Monoclinic RuRhO4 from first principles

The starting structure is that of RhO2 (P4_2/mnm), with 1/2 of the Rh replaced by Ru in one ordered arrangement.

Quantum ESPRESSO relaxed the cell in PBE, with GBRV 1.5 ultrasoft PBE pseudopotentials, cutoffs of 45 Ry for the orbitals and 360 Ry for the density, and Gaussian smearing of 0.1 eV. A copy was also relaxed with the machine-learned potential SevenNet-l3i5 and rSCAN (VASP).

Computing times, on virtual CPUs of a shared server
Method | k-points | One run
PBE (Quantum ESPRESSO) | 7×7×7 | 2.4 min on 8 CPUs
rSCAN (VASP) | 7×7×7 | not given
SevenNet-l3i5 | n/a | 1.1 s on 1 CPU
One run is the wall time to compute the 12-atom cell from scratch, at fixed geometry with those k-points, plus any analysis of its bands, orbitals and charges, which differs between methods.

The density of states is a broadened average over interpolated bands, and can be 20% or more from the value at the Fermi level itself.

The crystal is monoclinic (P21/c). Its primitive cell in extended XYZ format, in Å:
12
Lattice="5.5012 0 -0.0116 0 4.5273 0 -1.9731 0 5.1502" pbc="T T T"
O 0.146 3.625 1.771
O 0.592 1.402 3.345
O 2.936 3.126 1.793
O 1.579 0.862 0.77
O 1.949 3.665 4.368
O 4.368 1.361 0.792
O -0.84 3.166 4.346
O 3.382 0.903 3.367
Ru -0.987 2.264 2.575
Ru 0 0 0
Rh 1.764 0 2.569
Rh 2.751 2.264 -0.006

Property | Method and value
Formation energy (eV/atom) | PBE gives −0.934, SevenNet-l3i5 gives −0.896
Bulk modulus (GPa) | SevenNet-l3i5 gives 247
Density of states within 0.4 eV of E_F (states/eV per atom) | PBE gives 0.55, rSCAN gives 0.48

At 0 K, SevenNet-l3i5 finds no imaginary vibration in a supercell of 24 atoms.